Relaxed structures: InN

Films of InN with (11-20) faces were cut to different thicknesses. Each has the bulk's composition, and bare surfaces. The in-plane lattice was held at the bulk's, and all atoms relaxed.

The (11-20) surface of InN (P63mc), 5.3 Å film, relaxed in PBEsol (GPAW):
12
Lattice="5.7067 0 0 0 6.1171 0 0 0 16.5389" pbc="T T F"
N 2.116 1.08 6.453
N 4.969 5.037 6.453
In 0.08 0.823 6.662
In 2.933 5.294 6.662
N 4.95 2.025 8.269
In 2.786 2.064 8.269
N 2.097 4.092 8.269
In 5.639 4.053 8.269
In 0.08 0.823 9.877
In 2.933 5.294 9.877
N 2.116 1.08 10.086
N 4.969 5.037 10.086

The (11-20) surface of InN (P63mc), 7.1 Å film, relaxed in PBEsol (GPAW):
16
Lattice="5.7067 0 0 0 6.1171 0 0 0 18.3084" pbc="T T F"
N 2.12 1.063 6.456
N 4.974 5.054 6.456
In 0.092 0.826 6.725
In 2.945 5.291 6.725
In 2.809 2.064 8.204
In 5.663 4.053 8.204
N 4.965 2.028 8.278
N 2.112 4.089 8.278
N 2.112 1.03 10.03
N 4.965 5.087 10.03
In 5.663 0.995 10.105
In 2.809 5.123 10.105
In 2.945 2.233 11.583
In 0.092 3.884 11.583
N 4.974 1.996 11.852
N 2.12 4.121 11.852
